ScIn2GaO6 (R3)

The starting structure is that of In2O3 (R-3c), with 1/4 of the In replaced by Sc and 1/4 of the In replaced by Ga in one ordered arrangement.

We optimised the atoms and lattice with plane-wave PBEsol in VASP, keeping the symmetry. We then ran r2SCAN (VASP) on the result. For comparison we relaxed it with the machine-learned potential SevenNet-l3i5.

Computing times, on virtual CPUs of a shared server
Method | k-points | One run
PBEsol (VASP) | 6×6×6 | 3 min on 1 CPU
r2SCAN (VASP) | 6×6×6 | 4 min on 2 CPUs
SevenNet-l3i5 | n/a | 1.1 s on 1 CPU
One run is the wall time to compute the 10-atom cell from scratch, at fixed geometry with those k-points, plus any analysis of its bands, orbitals and charges, which differs between methods.

The crystal is trigonal (R3). Its primitive cell in POSCAR format:
ScIn2GaO6
1.0
-2.6735 -4.7243 1.5436
0 -4.7243 -3.0871
2.6735 -4.7243 1.5436
O Sc Ga In
6 1 1 2
Direct
0.2689 0.9266 0.5574
0.5574 0.2689 0.9266
0.9266 0.5574 0.2689
0.7507 0.0292 0.4639
0.0292 0.4639 0.7507
0.4639 0.7507 0.0292
0.8585 0.8585 0.8585
0.6463 0.6463 0.6463
0.3566 0.3566 0.3566
0.1419 0.1419 0.1419

Sc has 6 O at 2.08 to 2.18 Å; In has 6 O at 2.11 to 2.29 Å; Ga has 6 O at 1.97 to 2.09 Å.

Band gap (eV): PBEsol gives 2.33, r2SCAN gives 3.01
Formation energy (eV/atom): PBEsol gives −2.193, SevenNet-l3i5 gives −2.088
Volume per atom (Å³): PBEsol gives 11.70, SevenNet-l3i5 gives 12.11
Bulk modulus (GPa): PBEsol gives 180, SevenNet-l3i5 gives 167
Harmonic-mean electron mass (m_e): PBEsol gives 0.270
Shear modulus (GPa): PBEsol gives 70, SevenNet-l3i5 gives 65
Debye temperature from elasticity (K): PBEsol gives 492, SevenNet-l3i5 gives 478
Highest TO phonon at Γ (cm⁻¹): PBEsol gives 617, SevenNet-l3i5 gives 598

In PBEsol the gap is indirect; the valence edge is mainly O p.

At 0 K, PBEsol finds no imaginary vibration at the zone centre.